Relaxed structures: HfFe2Al

One point defect at a time was put into HfFe2Al: Hf-on-Al antisite; Hf vacancy; Fe-on-Hf antisite. The perfect cell has 32 atoms. Its lattice was held, and the atoms relaxed.

HfFe2Al (P4/mmm), spin-polarized, relaxed in PBEsol (GPAW):
{"group": "P4/mmm", "cell": {"a": 4.175, "c": 3.065}, "sites": [["Al", "1c", 0.5, 0.5, 0], ["Fe", "2e", 0, 0.5, 0.5], ["Hf", "1a", 0, 0, 0]]}

A neutral Hf-on-Al antisite in HfFe2Al (P4/mmm), 32-atom cell, spin-polarized, relaxed in r2SCAN (VASP):
{"group": "I4/mmm", "cell": {"a": 8.396, "c": 12.198}, "sites": [["Al", "2a", 0, 0, 0], ["Al", "4c", 0, 0.5, 0], ["Al", "4d", 0, 0.5, 0.25], ["Al", "4e", 0, 0, 0.2542], ["Fe", "16n", 0, 0.247, 0.1258], ["Fe", "16n", 0, 0.2563, 0.3753], ["Hf", "2b", 0, 0, 0.5], ["Hf", "8f", 0.25, 0.25, 0.25], ["Hf", "8h", 0.2457, 0.2457, 0]]}

A neutral Hf-on-Al antisite in HfFe2Al (P4/mmm), 32-atom cell, spin-polarized, relaxed in PBEsol (GPAW):
{"group": "I4/mmm", "cell": {"a": 8.349, "c": 12.259}, "sites": [["Al", "2a", 0, 0, 0], ["Al", "4c", 0, 0.5, 0], ["Al", "4d", 0, 0.5, 0.25], ["Al", "4e", 0, 0, 0.2518], ["Fe", "16n", 0, 0.2494, 0.1269], ["Fe", "16n", 0, 0.2556, 0.3758], ["Hf", "2b", 0, 0, 0.5], ["Hf", "8f", 0.25, 0.25, 0.25], ["Hf", "8h", 0.2436, 0.2436, 0]]}

A neutral Hf vacancy in HfFe2Al (P4/mmm), 32-atom cell, spin-polarized, relaxed in r2SCAN (VASP):
{"group": "I4/mmm", "cell": {"a": 8.396, "c": 12.198}, "sites": [["Al", "8f", 0.25, 0.25, 0.25], ["Al", "8h", 0.2375, 0.2375, 0.5], ["Fe", "16n", 0, 0.2188, 0.1072], ["Fe", "16n", 0, 0.2529, 0.3746], ["Hf", "2b", 0, 0, 0.5], ["Hf", "4c", 0, 0.5, 0], ["Hf", "4d", 0, 0.5, 0.25], ["Hf", "4e", 0, 0, 0.2587]]}

A neutral Hf vacancy in HfFe2Al (P4/mmm), 32-atom cell, spin-polarized, relaxed in PBEsol (GPAW):
{"group": "I4/mmm", "cell": {"a": 8.349, "c": 12.259}, "sites": [["Al", "8f", 0.25, 0.25, 0.25], ["Al", "8h", 0.2461, 0.2461, 0.5], ["Fe", "16n", 0, 0.2311, 0.114], ["Fe", "16n", 0, 0.2511, 0.3748], ["Hf", "2b", 0, 0, 0.5], ["Hf", "4c", 0, 0.5, 0], ["Hf", "4d", 0, 0.5, 0.25], ["Hf", "4e", 0, 0, 0.2517]]}

A neutral Fe-on-Hf antisite in HfFe2Al (P4/mmm), 32-atom cell, spin-polarized, relaxed in r2SCAN (VASP):
{"group": "I4/mmm", "cell": {"a": 8.396, "c": 12.198}, "sites": [["Al", "8f", 0.25, 0.25, 0.25], ["Al", "8h", 0.2467, 0.2467, 0.5], ["Fe", "2a", 0, 0, 0], ["Fe", "16n", 0, 0.2406, 0.1182], ["Fe", "16n", 0, 0.2499, 0.3746], ["Hf", "2b", 0, 0, 0.5], ["Hf", "4c", 0, 0.5, 0], ["Hf", "4d", 0, 0.5, 0.25], ["Hf", "4e", 0, 0, 0.2486]]}

A neutral Fe-on-Hf antisite in HfFe2Al (P4/mmm), 32-atom cell, spin-polarized, relaxed in PBEsol (GPAW):
{"group": "I4/mmm", "cell": {"a": 8.349, "c": 12.259}, "sites": [["Al", "8f", 0.25, 0.25, 0.25], ["Al", "8h", 0.2494, 0.2494, 0.5], ["Fe", "2a", 0, 0, 0], ["Fe", "16n", 0, 0.2391, 0.1175], ["Fe", "16n", 0, 0.2504, 0.3743], ["Hf", "2b", 0, 0, 0.5], ["Hf", "4c", 0, 0.5, 0], ["Hf", "4d", 0, 0.5, 0.25], ["Hf", "4e", 0, 0, 0.2483]]}
